Relaxed structures: Ba3Zn4Ge2

Films of Ba3Zn4Ge2 with (010) faces were cut to different thicknesses. Each has the bulk's composition, and bare surfaces. Indices refer to the conventional cell of the ordered crystal (C2/m). The in-plane lattice was held at the bulk's, and all atoms relaxed.

The (010) surface of Ba3Zn4Ge2 (C2/m), 4.4 Å film, relaxed in r2SCAN:
18
Lattice="9.1695 0.0176 0 -1.5185 12.3845 0 0 0 15.1889" pbc="T T F"
Zn 4.914 5.713 6.271
Ba -0.759 6.192 6.266
Zn 2.737 6.689 6.271
Ba 5.766 1.983 6.383
Ba 1.885 10.42 6.383
Zn 0.469 2.756 6.7
Zn 7.182 9.646 6.7
Ge 2.441 1.306 6.956
Ge 5.21 11.096 6.956
Ge 5.969 4.904 8.233
Ge 1.682 7.498 8.233
Zn 7.941 3.454 8.489
Zn -0.29 8.948 8.489
Ba 2.645 4.227 8.806
Ba 5.006 8.175 8.806
Ba 0 0 8.923
Zn 3.496 0.497 8.918
Zn 4.155 11.905 8.918

The (010) surface of Ba3Zn4Ge2 (C2/m), 4.4 Å film, relaxed in PBEsol:
18
Lattice="9.0276 0.0001 0 -1.5182 12.1779 0 0 0 15.1889" pbc="T T F"
Zn 4.88 5.695 6.316
Zn 2.629 6.483 6.316
Ba 5.664 1.962 6.368
Ba -0.759 6.089 6.358
Ba 1.846 10.216 6.368
Zn 0.475 2.739 6.714
Zn 7.035 9.439 6.714
Ge 2.423 1.282 6.882
Ge 5.086 10.896 6.882
Ge 5.845 4.807 8.307
Ge 1.664 7.371 8.307
Zn 7.794 3.35 8.474
Zn -0.285 8.828 8.474
Ba 0 0 8.831
Ba 2.605 4.127 8.82
Ba 4.905 8.051 8.82
Zn 3.388 0.394 8.873
Zn 4.121 11.784 8.873

The (010) surface of Ba3Zn4Ge2 (C2/m), 6.6 Å film, relaxed in r2SCAN:
27
Lattice="9.1695 0.0176 0 -1.5185 12.3845 0 0 0 17.3779" pbc="T T F"
Ba 5.827 1.9 6.215
Ba 1.824 10.502 6.215
Ge 2.574 1.349 6.436
Ge 5.077 11.053 6.436
Ba -0.759 6.192 6.456
Zn 4.938 5.57 6.587
Zn 2.713 6.832 6.587
Zn 0.551 2.644 6.709
Zn 7.1 9.759 6.709
Ba 0 0 8.689
Zn 3.452 0.691 8.689
Zn 8.245 3.487 8.689
Ba 2.747 4.035 8.689
Ge 6.148 4.846 8.689
Ge 1.503 7.556 8.689
Ba 4.904 8.367 8.689
Zn -0.594 8.915 8.689
Zn 4.199 11.711 8.689
Zn 0.551 2.644 10.669
Zn 7.1 9.759 10.669
Zn 4.938 5.57 10.791
Zn 2.713 6.832 10.791
Ge 2.574 1.349 10.941
Ba -0.759 6.192 10.921
Ge 5.077 11.053 10.941
Ba 5.827 1.9 11.163
Ba 1.824 10.502 11.163

The (010) surface of Ba3Zn4Ge2 (C2/m), 6.6 Å film, relaxed in PBEsol:
27
Lattice="9.0276 0.0001 0 -1.5182 12.1779 0 0 0 17.3779" pbc="T T F"
Ba 5.763 1.882 6.269
Ba 1.746 10.296 6.269
Ge 2.549 1.335 6.438
Ge 4.96 10.843 6.438
Ba -0.759 6.089 6.494
Zn 4.846 5.452 6.566
Zn 2.664 6.726 6.566
Zn 0.508 2.602 6.714
Zn 7.001 9.576 6.714
Ba 0 0 8.689
Zn 3.408 0.67 8.689
Zn 8.091 3.391 8.689
Ba 2.685 3.979 8.689
Ge 6.031 4.761 8.689
Ge 1.478 7.417 8.689
Ba 4.824 8.199 8.689
Zn -0.582 8.787 8.689
Zn 4.102 11.508 8.689
Zn 0.508 2.602 10.664
Zn 7.001 9.576 10.664
Zn 4.846 5.452 10.812
Zn 2.664 6.726 10.812
Ge 2.549 1.335 10.94
Ba -0.759 6.089 10.884
Ge 4.96 10.843 10.94
Ba 5.763 1.882 11.109
Ba 1.746 10.296 11.109

The (010) surface of Ba3Zn4Ge2 (C2/m), 8.8 Å film, relaxed in r2SCAN:
36
Lattice="9.1695 0.0176 0 -1.5185 12.3845 0 0 0 19.5668" pbc="T T F"
Ba 5.81 1.949 6.295
Ba 1.841 10.453 6.295
Ba -0.759 6.192 6.476
Ge 2.545 1.299 6.625
Ge 5.106 11.103 6.625
Zn 0.539 2.667 6.733
Zn 4.871 5.592 6.658
Zn 2.78 6.81 6.658
Zn 7.112 9.736 6.733
Ge 6.117 4.772 8.549
Ge 1.534 7.63 8.549
Ba 0 0 8.683
Zn 8.233 3.435 8.664
Zn -0.582 8.967 8.664
Zn 3.478 0.673 8.786
Ba 2.61 4.111 8.758
Ba 5.041 8.291 8.758
Zn 4.173 11.729 8.786
Ba 5.8 2.098 10.809
Zn 4.932 5.537 10.781
Zn 2.719 6.865 10.781
Ba 1.851 10.304 10.809
Zn 0.177 2.775 10.903
Ba -0.759 6.192 10.883
Zn 7.474 9.627 10.903
Ge 2.293 1.437 11.018
Ge 5.358 10.965 11.018
Zn 7.872 3.543 12.834
Zn -0.221 8.859 12.834
Zn 3.54 0.618 12.909
Ge 5.865 4.911 12.942
Ge 1.786 7.492 12.942
Zn 4.111 11.784 12.909
Ba 0 0 13.09
Ba 2.6 4.261 13.272
Ba 5.051 8.141 13.272

The (010) surface of Ba3Zn4Ge2 (C2/m), 8.8 Å film, relaxed in PBEsol:
36
Lattice="9.0276 0.0001 0 -1.5182 12.1779 0 0 0 19.5668" pbc="T T F"
Ba 5.733 1.939 6.332
Ba 1.776 10.239 6.332
Ba -0.759 6.089 6.501
Ge 2.516 1.262 6.605
Zn 4.806 5.503 6.643
Zn 2.703 6.675 6.643
Ge 4.993 10.916 6.605
Zn 0.518 2.64 6.736
Zn 6.991 9.538 6.736
Ge 6.008 4.7 8.588
Ge 1.501 7.478 8.588
Ba 0 0 8.674
Zn 8.105 3.382 8.677
Zn -0.596 8.796 8.677
Zn 3.419 0.654 8.777
Ba 2.572 4.044 8.762
Ba 4.937 8.135 8.762
Zn 4.091 11.524 8.777
Ba 5.696 2.046 10.805
Zn 4.85 5.435 10.79
Zn 2.659 6.743 10.79
Ba 1.813 10.132 10.805
Zn 0.163 2.707 10.889
Ba -0.759 6.089 10.893
Zn 7.346 9.471 10.889
Ge 2.26 1.389 10.978
Ge 5.249 10.789 10.978
Zn 7.75 3.449 12.831
Zn -0.241 8.729 12.831
Zn 3.462 0.586 12.924
Zn 4.047 11.592 12.924
Ge 5.752 4.827 12.962
Ge 1.757 7.351 12.962
Ba 0 0 13.066
Ba 2.535 4.15 13.235
Ba 4.974 8.028 13.235
